Relaxed structures: Y3Pd2Cu

In Y3Pd2Cu, one Pd atom in 12 (site 3 of 3) was replaced by Li, Fe or Ag. All runs used one cell of 36 atoms, in which the atoms and the lattice relaxed.

Y3Pd2Cu (P-3m1), relaxed in r2SCAN:
{"group": "P-3m1", "cell": {"a": 4.931, "c": 12.107}, "sites": [["Cu", "2d", "1/3", "2/3", 0.1663], ["Pd", "1a", 0, 0, 0], ["Pd", "1b", 0, 0, 0.5], ["Pd", "2d", "1/3", "2/3", 0.6682], ["Y", "2c", 0, 0, 0.2492], ["Y", "2d", "1/3", "2/3", 0.4161], ["Y", "2d", "1/3", "2/3", 0.9169]]}

Y3Pd2Cu (P-3m1), relaxed in PBEsol:
{"group": "P-3m1", "cell": {"a": 4.881, "c": 11.972}, "sites": [["Cu", "2d", "1/3", "2/3", 0.1662], ["Pd", "1a", 0, 0, 0], ["Pd", "1b", 0, 0, 0.5], ["Pd", "2d", "1/3", "2/3", 0.6679], ["Y", "2c", 0, 0, 0.2492], ["Y", "2d", "1/3", "2/3", 0.4161], ["Y", "2d", "1/3", "2/3", 0.917]]}

Y3Pd2Cu (P-3m1), relaxed in HSE06:
{"group": "P-3m1", "cell": {"a": 4.948, "c": 12.16}, "sites": [["Cu", "2d", "1/3", "2/3", 0.1659], ["Pd", "1a", 0, 0, 0], ["Pd", "1b", 0, 0, 0.5], ["Pd", "2d", "1/3", "2/3", 0.6678], ["Y", "2c", 0, 0, 0.2502], ["Y", "2d", "1/3", "2/3", 0.4168], ["Y", "2d", "1/3", "2/3", 0.9168]]}

Li substituting for Pd (site 3 of 3) in Y3Pd2Cu (P-3m1), 1 in 12, relaxed in r2SCAN:
{"group": "P31m", "cell": {"a": 8.558, "c": 12.126}, "sites": [["Cu", "1a", 0, 0, 0.8326], ["Cu", "2b", "1/3", "2/3", 0.8336], ["Cu", "3c", 0, 0.3205, 0.1726], ["Li", "1a", 0, 0, 0.3334], ["Pd", "2b", "1/3", "2/3", 0.3303], ["Pd", "3c", 0, 0.3372, 0.6697], ["Pd", "3c", 0, 0.6644, 0.9976], ["Pd", "3c", 0, 0.6753, 0.4968], ["Y", "1a", 0, 0, 0.0789], ["Y", "1a", 0, 0, 0.5887], ["Y", "2b", "1/3", "2/3", 0.0818], ["Y", "2b", "1/3", "2/3", 0.5845], ["Y", "3c", 0, 0.334, 0.917], ["Y", "3c", 0, 0.3401, 0.418], ["Y", "3c", 0, 0.6615, 0.2464], ["Y", "3c", 0, 0.6663, 0.7505]]}

Li substituting for Pd (site 3 of 3) in Y3Pd2Cu (P-3m1), 1 in 12, relaxed in PBEsol:
{"group": "P31m", "cell": {"a": 8.469, "c": 11.993}, "sites": [["Cu", "1a", 0, 0, 0.1666], ["Cu", "2b", "1/3", "2/3", 0.1667], ["Cu", "3c", 0, 0.6792, 0.8275], ["Li", "1a", 0, 0, 0.666], ["Pd", "2b", "1/3", "2/3", 0.6695], ["Pd", "3c", 0, 0.3246, 0.5033], ["Pd", "3c", 0, 0.335, 0.0024], ["Pd", "3c", 0, 0.6629, 0.3305], ["Y", "1a", 0, 0, 0.4113], ["Y", "1a", 0, 0, 0.9209], ["Y", "2b", "1/3", "2/3", 0.4157], ["Y", "2b", "1/3", "2/3", 0.9181], ["Y", "3c", 0, 0.3335, 0.2496], ["Y", "3c", 0, 0.3385, 0.7536], ["Y", "3c", 0, 0.6599, 0.582], ["Y", "3c", 0, 0.6659, 0.0828]]}

Fe substituting for Pd (site 3 of 3) in Y3Pd2Cu (P-3m1), 1 in 12, spin-polarized, relaxed in r2SCAN:
{"group": "P31m", "cell": {"a": 8.542, "c": 12.096}, "sites": [["Cu", "1a", 0, 0, 0.8324], ["Cu", "2b", "1/3", "2/3", 0.8337], ["Cu", "3c", 0, 0.3232, 0.1706], ["Fe", "1a", 0, 0, 0.3278], ["Pd", "2b", "1/3", "2/3", 0.3317], ["Pd", "3c", 0, 0.3364, 0.6693], ["Pd", "3c", 0, 0.6653, 0.9987], ["Pd", "3c", 0, 0.6714, 0.4982], ["Y", "1a", 0, 0, 0.0831], ["Y", "1a", 0, 0, 0.5834], ["Y", "2b", "1/3", "2/3", 0.0831], ["Y", "2b", "1/3", "2/3", 0.5838], ["Y", "3c", 0, 0.3335, 0.4164], ["Y", "3c", 0, 0.3338, 0.9174], ["Y", "3c", 0, 0.6662, 0.2486], ["Y", "3c", 0, 0.6672, 0.7504]]}

Fe substituting for Pd (site 3 of 3) in Y3Pd2Cu (P-3m1), 1 in 12, spin-polarized, relaxed in PBEsol:
{"group": "P31m", "cell": {"a": 8.429, "c": 11.942}, "sites": [["Cu", "1a", 0, 0, 0.1651], ["Cu", "2b", "1/3", "2/3", 0.1664], ["Cu", "3c", 0, 0.6686, 0.8326], ["Fe", "1a", 0, 0, 0.6676], ["Pd", "2b", "1/3", "2/3", 0.6679], ["Pd", "3c", 0, 0.333, 0.5007], ["Pd", "3c", 0, 0.3345, 0.0005], ["Pd", "3c", 0, 0.6633, 0.3321], ["Y", "1a", 0, 0, 0.4207], ["Y", "1a", 0, 0, 0.9102], ["Y", "2b", "1/3", "2/3", 0.4178], ["Y", "2b", "1/3", "2/3", 0.9158], ["Y", "3c", 0, 0.327, 0.7489], ["Y", "3c", 0, 0.3321, 0.2498], ["Y", "3c", 0, 0.6674, 0.0825], ["Y", "3c", 0, 0.6735, 0.5864]]}

Ag substituting for Pd (site 3 of 3) in Y3Pd2Cu (P-3m1), 1 in 12, relaxed in r2SCAN:
{"group": "P31m", "cell": {"a": 8.56, "c": 12.121}, "sites": [["Ag", "1a", 0, 0, 0.33], ["Cu", "1a", 0, 0, 0.8323], ["Cu", "2b", "1/3", "2/3", 0.8338], ["Cu", "3c", 0, 0.3278, 0.1679], ["Pd", "2b", "1/3", "2/3", 0.3315], ["Pd", "3c", 0, 0.3338, 0.6693], ["Pd", "3c", 0, 0.6659, 0.9993], ["Pd", "3c", 0, 0.6699, 0.4996], ["Y", "1a", 0, 0, 0.0785], ["Y", "1a", 0, 0, 0.587], ["Y", "2b", "1/3", "2/3", 0.0822], ["Y", "2b", "1/3", "2/3", 0.5849], ["Y", "3c", 0, 0.3342, 0.9168], ["Y", "3c", 0, 0.3381, 0.418], ["Y", "3c", 0, 0.6618, 0.2475], ["Y", "3c", 0, 0.6662, 0.7509]]}

Ag substituting for Pd (site 3 of 3) in Y3Pd2Cu (P-3m1), 1 in 12, relaxed in PBEsol:
{"group": "P31m", "cell": {"a": 8.471, "c": 11.992}, "sites": [["Ag", "1a", 0, 0, 0.3301], ["Cu", "1a", 0, 0, 0.8325], ["Cu", "2b", "1/3", "2/3", 0.8338], ["Cu", "3c", 0, 0.3275, 0.1679], ["Pd", "2b", "1/3", "2/3", 0.3318], ["Pd", "3c", 0, 0.3337, 0.669], ["Pd", "3c", 0, 0.666, 0.9992], ["Pd", "3c", 0, 0.67, 0.4995], ["Y", "1a", 0, 0, 0.0785], ["Y", "1a", 0, 0, 0.5869], ["Y", "2b", "1/3", "2/3", 0.0822], ["Y", "2b", "1/3", "2/3", 0.5848], ["Y", "3c", 0, 0.3342, 0.917], ["Y", "3c", 0, 0.338, 0.418], ["Y", "3c", 0, 0.6617, 0.2475], ["Y", "3c", 0, 0.6662, 0.7509]]}

Ag substituting for Pd (site 3 of 3) in Y3Pd2Cu (P-3m1), 1 in 12, relaxed in HSE06:
{"group": "P31m", "cell": {"a": 8.593, "c": 12.179}, "sites": [["Ag", "1a", 0, 0, 0.3302], ["Cu", "1a", 0, 0, 0.8325], ["Cu", "2b", "1/3", "2/3", 0.8343], ["Cu", "3c", 0, 0.3277, 0.1673], ["Pd", "2b", "1/3", "2/3", 0.3322], ["Pd", "3c", 0, 0.3338, 0.6687], ["Pd", "3c", 0, 0.6656, 0.9994], ["Pd", "3c", 0, 0.6698, 0.4996], ["Y", "1a", 0, 0, 0.0782], ["Y", "1a", 0, 0, 0.5864], ["Y", "2b", "1/3", "2/3", 0.0823], ["Y", "2b", "1/3", "2/3", 0.5843], ["Y", "3c", 0, 0.3343, 0.9166], ["Y", "3c", 0, 0.3382, 0.4189], ["Y", "3c", 0, 0.6613, 0.2484], ["Y", "3c", 0, 0.6661, 0.75]]}
